Crystal record: BaSrOS (P4/mmm)

The starting structure is that of SrO (Fm-3m), with 1/2 of the Sr replaced by Ba and 1/2 of the O replaced by S in one ordered arrangement.

We optimised the atoms and lattice with plane-wave PBE in Quantum ESPRESSO, keeping the symmetry. We then ran G0W0@PBE (VASP) and MS2 (GPAW) on the result. For comparison we relaxed it with the machine-learned potential MACE-MPA-0+D3(BJ).

Computing times, on virtual CPUs of a shared server
Method | k-points | One run
PBE (Quantum ESPRESSO) | 7×7×4 | not given
MS2 (GPAW) | 7×7×4 | 2.4 min on 2 CPUs
HSE06@PBE (GPAW) | 4×4×3 | 66 s on 2 CPUs
G0W0@PBE (VASP) | 3×3×2 | not given
MACE-MPA-0+D3(BJ) | n/a | under 1 s on 1 CPU
One run is the wall time to compute the 4-atom cell from scratch, at fixed geometry with those k-points, plus any analysis of its bands, orbitals and charges, which differs between methods.

A machine-learned potential finds that this structure, once disturbed, distorts and gains at least 80 meV per atom. The G0W0@PBE k-mesh misses a band edge, which was reached by a step of 0.47 eV along the PBE bands. The formation energy's elemental references include the S8 molecule.

The crystal is tetragonal (P4/mmm). Its primitive cell in fractional coordinates:
a, b, c = 4.089, 4.089, 6.138 Å; α, β, γ = 90°, 90°, 90°
O 0 0 0
S 0.5 0.5 0.5
Sr 0 0 0.5
Ba 0.5 0.5 0

Ba has 4 O at 2.89 and 2 S at 3.07 Å; Sr has 2 O at 3.07 and 4 S at 2.89 Å.

Property | Method and value
Band gap (eV) | PBE gives 1.82, G0W0@PBE gives 2.93, MS2 gives 2.08
Formation energy (eV/atom) | PBE gives −2.179, MACE-MPA-0+D3(BJ) gives −2.375
Volume per atom (Å³) | PBE gives 25.65, MACE-MPA-0+D3(BJ) gives 24.66
Bulk modulus (GPa) | PBE gives 53, MACE-MPA-0+D3(BJ) gives 55
Shear modulus (GPa) | PBE gives 34, MACE-MPA-0+D3(BJ) gives 32
Debye temperature from elasticity (K) | PBE gives 310, MACE-MPA-0+D3(BJ) gives 300

In PBE the gap is nearly direct.

At 0 K, PBE finds it unstable, with imaginary vibration at the zone centre (down to 164i cm⁻¹).